Relaxed structures: Cd2SSe

In Cd2SSe, a fraction x of the Se atoms was replaced by Te. Every composition used one cell of 8 atoms with 2 of these sites, and the atoms and the lattice relaxed.

Cd2SSe (Pmn21), relaxed in WC (GPAW):
{"group": "Pmn2_1", "cell": {"a": 4.205, "b": 8.424, "c": 5.94}, "sites": [["Cd", "2a", 0, 0.3827, 0.9883], ["Cd", "2a", 0, 0.8668, 0.0123], ["S", "2a", 0, 0.6193, 0.2506], ["Se", "2a", 0, 0.1299, 0.2488]]}

Cd2SSe (Pmn21), relaxed in LDA (CP2K):
{"group": "Pmn2_1", "cell": {"a": 4.184, "b": 8.379, "c": 5.911}, "sites": [["Cd", "2a", 0, 0.3821, 0.9892], ["Cd", "2a", 0, 0.8674, 0.0113], ["S", "2a", 0, 0.6196, 0.2506], ["Se", "2a", 0, 0.1296, 0.2489]]}

Cd4S2TeSe (Pm), relaxed in r2SCAN (VASP):
{"group": "Pm", "cell": {"a": 6.076, "b": 4.327, "c": 8.674, "beta": 90.03}, "sites": [["Cd", "1a", 0.0023, 0, 0.1444], ["Cd", "1a", 0.9801, 0, 0.6064], ["Cd", "1b", 0.4799, 0.5, 0.3824], ["Cd", "1b", 0.5403, 0.5, 0.8667], ["S", "1a", 0.2508, 0, 0.3808], ["S", "1b", 0.7501, 0.5, 0.611], ["Se", "1b", 0.7479, 0.5, 0.1376], ["Te", "1a", 0.2484, 0, 0.8708]]}

Cd4S2TeSe (Pm), relaxed in PBEsol (VASP):
{"group": "Pm", "cell": {"a": 6.029, "b": 4.285, "c": 8.596, "beta": 90.04}, "sites": [["Cd", "1a", 0.0025, 0, 0.1448], ["Cd", "1a", 0.9804, 0, 0.6068], ["Cd", "1b", 0.4801, 0.5, 0.3823], ["Cd", "1b", 0.54, 0.5, 0.866], ["S", "1a", 0.2509, 0, 0.3811], ["S", "1b", 0.7503, 0.5, 0.6109], ["Se", "1b", 0.7477, 0.5, 0.1371], ["Te", "1a", 0.2482, 0, 0.8711]]}

Cd4S2TeSe (Pm), relaxed in WC (GPAW):
{"group": "Pm", "cell": {"a": 6.015, "b": 4.277, "c": 8.577, "beta": 90.04}, "sites": [["Cd", "1a", 0.0029, 0, 0.1446], ["Cd", "1a", 0.9803, 0, 0.6069], ["Cd", "1b", 0.4799, 0.5, 0.3824], ["Cd", "1b", 0.5398, 0.5, 0.866], ["S", "1a", 0.2509, 0, 0.3812], ["S", "1b", 0.7503, 0.5, 0.6109], ["Se", "1b", 0.7477, 0.5, 0.1371], ["Te", "1a", 0.2483, 0, 0.871]]}

Cd4S2TeSe (Pm), relaxed in LDA (CP2K):
{"group": "Pm", "cell": {"a": 5.99, "b": 4.259, "c": 8.534, "beta": 90.03}, "sites": [["Cd", "1a", 0.0017, 0, 0.1445], ["Cd", "1a", 0.9806, 0, 0.6068], ["Cd", "1b", 0.4804, 0.5, 0.3819], ["Cd", "1b", 0.5399, 0.5, 0.8667], ["S", "1a", 0.251, 0, 0.3808], ["S", "1b", 0.7503, 0.5, 0.6111], ["Se", "1b", 0.7479, 0.5, 0.1372], ["Te", "1a", 0.2483, 0, 0.8711]]}

Cd2STe (Pmn21), relaxed in WC (GPAW):
{"group": "Pmn2_1", "cell": {"a": 4.345, "b": 8.727, "c": 6.098}, "sites": [["Cd", "2a", 0, 0.3922, 0.9725], ["Cd", "2a", 0, 0.8539, 0.0298], ["S", "2a", 0, 0.6099, 0.2507], ["Te", "2a", 0, 0.1351, 0.247]]}

Cd2STe (Pmn21), relaxed in LDA (CP2K):
{"group": "Pmn2_1", "cell": {"a": 4.33, "b": 8.692, "c": 6.075}, "sites": [["Cd", "2a", 0, 0.3925, 0.9727], ["Cd", "2a", 0, 0.854, 0.0296], ["S", "2a", 0, 0.6101, 0.2508], ["Te", "2a", 0, 0.1354, 0.2469]]}
